Relaxed structures: RuO2

Films of RuO2 with (110) faces were cut to different thicknesses. Each has the bulk's composition, and bare surfaces. The in-plane lattice was held at the bulk's, and all atoms relaxed.

The (110) surface of RuO2 (Pa-3), 3.4 Å film, relaxed in PBEsol (Quantum ESPRESSO):
12
Lattice="4.8192 0 0 0 6.8154 0 0 0 16.0813" pbc="T T F"
O 1.731 3.315 6.625
O 0.811 6.009 6.665
Ru 2.398 5.044 7.068
O 3.875 3.669 7.371
O 3.183 0.23 7.527
Ru 2.46 2.084 7.8
Ru 0.051 6.436 8.281
O 0.773 1.473 8.554
O 1.465 4.85 8.71
Ru 4.808 3.475 9.013
O 3.221 2.51 9.416
O 4.141 5.204 9.456

The (110) surface of RuO2 (Pa-3), 5.1 Å film, relaxed in PBEsol (Quantum ESPRESSO):
18
Lattice="4.8192 0 0 0 6.8154 0 0 0 17.7848" pbc="T T F"
O 1.906 3.296 6.45
Ru 2.376 5.02 7.187
Ru 2.323 1.728 7.334
O 0.85 6.082 7.325
O 4.039 4.202 7.385
O 3.193 0.041 7.736
O 0.536 1.714 8.012
Ru 0 0 8.892
O 3.059 2.44 8.921
Ru 0 3.408 8.892
O 1.76 4.375 8.863
O 4.283 5.102 9.773
O 1.626 6.774 10.049
O 0.78 2.614 10.399
O 3.969 0.733 10.46
Ru 2.497 5.087 10.451
Ru 2.444 1.795 10.598
O 2.913 3.519 11.335

The (110) surface of RuO2 (Pa-3), 6.8 Å film, relaxed in PBEsol (Quantum ESPRESSO):
24
Lattice="4.8192 0 0 0 6.8154 0 0 0 19.4883" pbc="T T F"
O 1.849 3.332 6.464
Ru 2.358 5.013 7.221
O 0.839 6.076 7.239
Ru 2.36 1.787 7.345
O 4.022 4.175 7.287
O 3.18 0.058 7.728
O 0.611 1.721 8.101
Ru 4.779 3.451 8.838
Ru 0.035 6.783 8.807
O 1.69 4.408 8.92
O 3.09 2.407 8.954
O 4.101 5.126 9.606
O 1.691 6.801 9.882
O 0.68 2.704 10.535
O 4.1 0.704 10.568
Ru 2.369 1.661 10.65
Ru 2.445 5.143 10.681
O 3.021 3.391 11.388
O 0.771 5.054 11.76
Ru 4.77 3.324 12.143
O 1.613 0.937 12.201
O 3.249 5.851 12.249
Ru 4.768 0.098 12.267
O 4.258 1.779 13.025
